Mg4Co3Ni5 (P63/mmc)

The starting structure is that of MgNi2 (P63/mmc), with the Ni on one of its sites replaced by Co.

VASP relaxed the atoms and the lattice in PBE, with PBE PAW potentials (Mg, Co, Ni_pv), a 520 eV cutoff, Gaussian smearing of 0.1 eV and 7×7×2 k-points along the computed cell's own vectors. The spins are collinear and spin–orbit coupling is left out, so no moment has an orbital part. An atom's moment is the part within a sphere round it, so the atoms' moments needn't add up to the cell's. In a test, such moments on V to Ni lay typically 0.2 to 0.4 μB from measured ordered moments. In a test, a search of spin orders like the one below ended with antiparallel spins for three in four known antiferromagnets, and with parallel ones for seven in eight ferromagnets.

Computing times, on virtual CPUs of a shared server
Method | k-points | Work | Runs | Total CPU time
PBE (VASP) | 7×7×2 | 1 cell of 24 atoms, relaxed | 4 | 6.4 h
A total includes any relaxation, mostly from another method's geometry, and further runs for band edges, spin states, other properties or references, whose cells and meshes can differ.

The PBE formation energy is against the pure elements, each relaxed by the same method, and has no fitted corrections. In a test on known compounds, such values lay typically 0.05 eV per atom from measured enthalpies, and over 0.18 in one case of ten. It doesn't show whether the crystal is stable against other compounds.

The crystal is hexagonal, P63/mmc (No. 194), with a = 4.779 Å, c = 15.948 Å. These and the sites are of the conventional cell, and the computed one has 24 atoms.

Element | Site | Position | Spin moment in PBE (μB)
Mg | 4e | 0, 0, 0.0923 | −0.01
Mg | 4f | 2/3, 1/3, 0.1552 | −0.02
Co | 6h | 0.1636, 0.3273, 1/4 | 1.42
Ni | 6g | 0, 1/2, 0 | 0.21
Ni | 4f | 1/3, 2/3, 0.1251 | 0.26

Property | Method and value
Net spin moment of the 24-atom cell | PBE gives 10.11 μB
Formation energy | PBE gives −0.148 eV/atom
Volume | PBE gives 13.14 Å³ per atom

In PBE the state given has parallel spins, and no gap or one of under 0.1 eV. Its spins started with sizes of 2.5 μB on Co and 1.5 μB on Ni. The crystal was first relaxed from a start with parallel spins, and two other patterns of signs were then tried at that geometry. The first state is the one given. The nearest other had antiparallel spins that cancel, and lay 6 meV per atom of Co above it. So small a difference leaves the true order open. The relaxation kept the symmetry of the atoms and their starting spins. Any distortions of under 0.02 Å were then averaged out.